Relaxed structures: BeO

A uniaxial stress strained BeO along [1-100]. Positive strain is tensile. The atoms and the rest of the lattice relaxed, so that the only stress is the imposed one.

BeO (P63mc), +1.2% uniaxial strain along [1-100], relaxed in r2SCAN (VASP):
{"group": "Cmc2_1", "cell": {"a": 2.687, "b": 4.723, "c": 4.369}, "sites": [["Be", "4a", 0, 0.3334, 0.5002], ["O", "4a", 0, 0.3344, 0.1218]]}

BeO (P63mc), +1.2% uniaxial strain along [1-100], relaxed in PBEsol (Quantum ESPRESSO):
{"group": "Cmc2_1", "cell": {"a": 2.687, "b": 4.723, "c": 4.368}, "sites": [["Be", "4a", 0, 0.3335, 0.5002], ["O", "4a", 0, 0.3345, 0.1218]]}

BeO (P63mc), +2.4% uniaxial strain along [1-100], relaxed in r2SCAN (VASP):
{"group": "Cmc2_1", "cell": {"a": 2.68, "b": 4.779, "c": 4.361}, "sites": [["Be", "4a", 0, 0.3334, 0.5004], ["O", "4a", 0, 0.3354, 0.1216]]}

BeO (P63mc), +2.4% uniaxial strain along [1-100], relaxed in PBEsol (Quantum ESPRESSO):
{"group": "Cmc2_1", "cell": {"a": 2.68, "b": 4.779, "c": 4.36}, "sites": [["Be", "4a", 0, 0.3336, 0.5006], ["O", "4a", 0, 0.3356, 0.1214]]}

BeO (P63mc), +3.6% uniaxial strain along [1-100], relaxed in r2SCAN (VASP):
{"group": "Cmc2_1", "cell": {"a": 2.675, "b": 4.835, "c": 4.353}, "sites": [["Be", "4a", 0, 0.3332, 0.5007], ["O", "4a", 0, 0.3362, 0.1213]]}

BeO (P63mc), +3.6% uniaxial strain along [1-100], relaxed in PBEsol (Quantum ESPRESSO):
{"group": "Cmc2_1", "cell": {"a": 2.673, "b": 4.836, "c": 4.351}, "sites": [["Be", "4a", 0, 0.3336, 0.5009], ["O", "4a", 0, 0.3365, 0.1211]]}

BeO (P63mc), +3.6% uniaxial strain along [1-100], other dimensions held, relaxed in r2SCAN (VASP):
{"group": "Cmc2_1", "cell": {"a": 2.694, "b": 4.835, "c": 4.376}, "sites": [["Be", "4a", 0, 0.3332, 0.5005], ["O", "4a", 0, 0.3356, 0.1215]]}

BeO (P63mc), +3.6% uniaxial strain along [1-100], other dimensions held, relaxed in PBEsol (Quantum ESPRESSO):
{"group": "Cmc2_1", "cell": {"a": 2.695, "b": 4.836, "c": 4.376}, "sites": [["Be", "4a", 0, 0.3334, 0.5007], ["O", "4a", 0, 0.3359, 0.1213]]}
